Computed properties of GeSb2Se2Te2 (R3m)

The starting structure is that of GeSb2Te4 (R3m), with 1/2 of the Te replaced by Se in one ordered arrangement.

How was it computed?
The geometry is from rev-vdW-DF2 (VASP, 500 eV cutoff) under symmetry constraints. Single-point runs followed with the hybrid HSE06 (VASP) and r2SCAN (VASP).

Computing times, on virtual CPUs of a shared server
Method | k-points | One run
rev-vdW-DF2 (VASP) | 7×7×7 | 2.1 min on 6 CPUs
r2SCAN (VASP) | 7×7×7 | 8.2 min on 1 CPU
HSE06 (VASP) | 4×4×4 | 7.3 min on 4 CPUs
One run is the wall time to compute the 7-atom cell from scratch, at fixed geometry with those k-points, plus any analysis of its bands, orbitals and charges, which differs between methods.

The HSE06 k-mesh misses a band edge, which was reached by a step of 0.24 eV along the rev-vdW-DF2 bands. Spin-orbit coupling is left out of the properties listed below, though the crystal holds Sb and Te. In r2SCAN, the valence edge lies off the points of symmetry and was only roughly located, which at times puts the hole mass 10% or more off.

Where are the atoms?
The crystal is trigonal (R3m). Its primitive cell in extended XYZ format, in Å:
7
Lattice="-2.0776 3.5984 0 2.0776 3.5984 0 0 2.399 -13.2417" pbc="T T T"
Ge 0 4.798 -3.849
Se 0 7.197 -5.102
Se 0 2.399 -1.875
Sb 0 4.798 -9.393
Sb 0 7.197 -0.307
Te 0 2.399 -7.624
Te 0 7.197 -11.574

Ge has 6 Se at 2.71 to 3.11 Å.

What does the calculation predict?
Property | Method and value
Band gap (eV) | rev-vdW-DF2 gives 0.29, HSE06 gives 0.49, r2SCAN gives 0.39
Formation energy (eV/atom) | rev-vdW-DF2 gives −0.171
Volume per atom (Å³) | rev-vdW-DF2 gives 28.28
Harmonic-mean hole mass (m_e) | r2SCAN gives 0.78

Local-orbital rev-vdW-DF2 in the program CP2K disagrees on the harmonic-mean hole mass, giving 0.22 m_e.

What is known of its stability?
At 0 K, local-orbital rev-vdW-DF2 in the program CP2K finds no imaginary vibration at the zone centre.